Relaxed structures: HfRhNiSn

One point defect at a time was put into HfRhNiSn: Hf-on-Ni antisite; Ni-on-Sn antisite; Rh-on-Hf antisite. The perfect cell has 32 atoms. Its lattice was held, and the atoms relaxed.

HfRhNiSn (F-43m), relaxed in r2SCAN:
{"group": "F-43m", "cell": {"a": 6.36}, "sites": [["Hf", "4a", 0, 0, 0], ["Ni", "4d", 0.25, 0.25, 0.75], ["Rh", "4c", 0.25, 0.25, 0.25], ["Sn", "4b", 0, 0, 0.5]]}

A neutral Hf-on-Ni antisite in HfRhNiSn (F-43m), 32-atom cell, relaxed in r2SCAN:
{"group": "F-43m", "cell": {"a": 12.72}, "sites": [["Hf", "4d", 0.25, 0.25, 0.75], ["Hf", "16e", 0.12, 0.12, 0.62], ["Hf", "16e", 0.1255, 0.1255, 0.1255], ["Ni", "4c", 0.25, 0.25, 0.25], ["Ni", "24f", 0, 0, 0.2491], ["Rh", "4a", 0, 0, 0], ["Rh", "4b", 0, 0, 0.5], ["Rh", "24g", 0.0028, 0.25, 0.75], ["Sn", "16e", 0.1215, 0.1215, 0.8785], ["Sn", "16e", 0.1268, 0.1268, 0.3732]]}

A neutral Hf-on-Ni antisite in HfRhNiSn (F-43m), 32-atom cell, relaxed in PBEsol:
{"group": "F-43m", "cell": {"a": 12.66}, "sites": [["Hf", "4d", 0.25, 0.25, 0.75], ["Hf", "16e", 0.1203, 0.1203, 0.6203], ["Hf", "16e", 0.1255, 0.1255, 0.1255], ["Ni", "4c", 0.25, 0.25, 0.25], ["Ni", "24f", 0, 0, 0.2492], ["Rh", "4a", 0, 0, 0], ["Rh", "4b", 0, 0, 0.5], ["Rh", "24g", 0.0023, 0.25, 0.75], ["Sn", "16e", 0.1216, 0.1216, 0.8784], ["Sn", "16e", 0.1267, 0.1267, 0.3733]]}

A neutral Ni-on-Sn antisite in HfRhNiSn (F-43m), 32-atom cell, relaxed in r2SCAN:
{"group": "F-43m", "cell": {"a": 12.72}, "sites": [["Hf", "4a", 0, 0, 0], ["Hf", "4b", 0, 0, 0.5], ["Hf", "24g", 0.0075, 0.25, 0.75], ["Ni", "4d", 0.25, 0.25, 0.75], ["Ni", "16e", 0.1265, 0.1265, 0.1265], ["Ni", "16e", 0.1275, 0.1275, 0.6275], ["Rh", "16e", 0.1244, 0.1244, 0.3756], ["Rh", "16e", 0.1246, 0.1246, 0.8754], ["Sn", "4c", 0.25, 0.25, 0.25], ["Sn", "24f", 0, 0, 0.2501]]}

A neutral Ni-on-Sn antisite in HfRhNiSn (F-43m), 32-atom cell, relaxed in PBEsol:
{"group": "F-43m", "cell": {"a": 12.66}, "sites": [["Hf", "4a", 0, 0, 0], ["Hf", "4b", 0, 0, 0.5], ["Hf", "24g", 0.0077, 0.25, 0.75], ["Ni", "4d", 0.25, 0.25, 0.75], ["Ni", "16e", 0.1266, 0.1266, 0.1266], ["Ni", "16e", 0.1275, 0.1275, 0.6275], ["Rh", "16e", 0.1245, 0.1245, 0.8755], ["Rh", "16e", 0.1246, 0.1246, 0.3754], ["Sn", "4c", 0.25, 0.25, 0.25], ["Sn", "24f", 0, 0, 0.2502]]}

A neutral Rh-on-Hf antisite in HfRhNiSn (F-43m), 32-atom cell, relaxed in r2SCAN:
{"group": "F-43m", "cell": {"a": 12.72}, "sites": [["Hf", "4b", 0, 0, 0.5], ["Hf", "24g", 0.0015, 0.25, 0.75], ["Ni", "16e", 0.1199, 0.1199, 0.6199], ["Ni", "16e", 0.1303, 0.1303, 0.1303], ["Rh", "4a", 0, 0, 0], ["Rh", "16e", 0.1248, 0.1248, 0.3752], ["Rh", "16e", 0.1272, 0.1272, 0.8728], ["Sn", "4c", 0.25, 0.25, 0.25], ["Sn", "4d", 0.25, 0.25, 0.75], ["Sn", "24f", 0, 0, 0.2423]]}

A neutral Rh-on-Hf antisite in HfRhNiSn (F-43m), 32-atom cell, relaxed in PBEsol:
{"group": "F-43m", "cell": {"a": 12.66}, "sites": [["Hf", "4b", 0, 0, 0.5], ["Hf", "24g", 0.0016, 0.25, 0.75], ["Ni", "16e", 0.1201, 0.1201, 0.6201], ["Ni", "16e", 0.13, 0.13, 0.13], ["Rh", "4a", 0, 0, 0], ["Rh", "16e", 0.1247, 0.1247, 0.3753], ["Rh", "16e", 0.1271, 0.1271, 0.8729], ["Sn", "4c", 0.25, 0.25, 0.25], ["Sn", "4d", 0.25, 0.25, 0.75], ["Sn", "24f", 0, 0, 0.2422]]}
